Ti2MoS2Se4 (P3m1)

Ti2MoS2Se4 was modelled from Ti2VS2Se4 (P3m1; itself made from TiSe2 by substitution) by replacing V by Mo.

The geometry is from rev-vdW-DF2 (VASP, 500 eV cutoff) under symmetry constraints.

Computing times, on virtual CPUs of a shared server
Method | k-points | One run
rev-vdW-DF2 (VASP) | 11×11×2 | 2.5 min on 8 CPUs
LAK (VASP) | 11×11×2 | 41 min on 2 CPUs
HSE06 (VASP) | 6×6×1 | 13 min on 6 CPUs
One run is the wall time to compute the 9-atom cell from scratch, at fixed geometry with those k-points, plus any analysis of its bands, orbitals and charges, which differs between methods.

A machine-learned potential finds that this structure, once disturbed, distorts and gains at least 40 meV per atom. The density of states is a broadened average over interpolated bands, and can be 20% or more from the value at the Fermi level itself. The formation energy's elemental references include the S8 molecule.

The crystal is trigonal (P3m1). Its primitive cell in fractional coordinates:
a, b, c = 3.407, 3.407, 17.942 Å; α, β, γ = 90°, 90°, 120°
S 0.3333 0.6667 0.4177
S 0.6667 0.3333 0.912
Ti 0 0 0.341
Ti 0 0 0.667
Mo 0 0 0.9924
Se 0.3333 0.6667 0.0858
Se 0.6667 0.3333 0.2498
Se 0.6667 0.3333 0.5781
Se 0.3333 0.6667 0.7563

Method | Formation energy (eV/atom) | Volume per atom (Å³) | Density of states at E_F (states/eV per atom)
rev-vdW-DF2 | −1.008 | 20.04 | 0.31

It has no band gap in rev-vdW-DF2, and the states at the Fermi level are mainly Ti d and Mo d.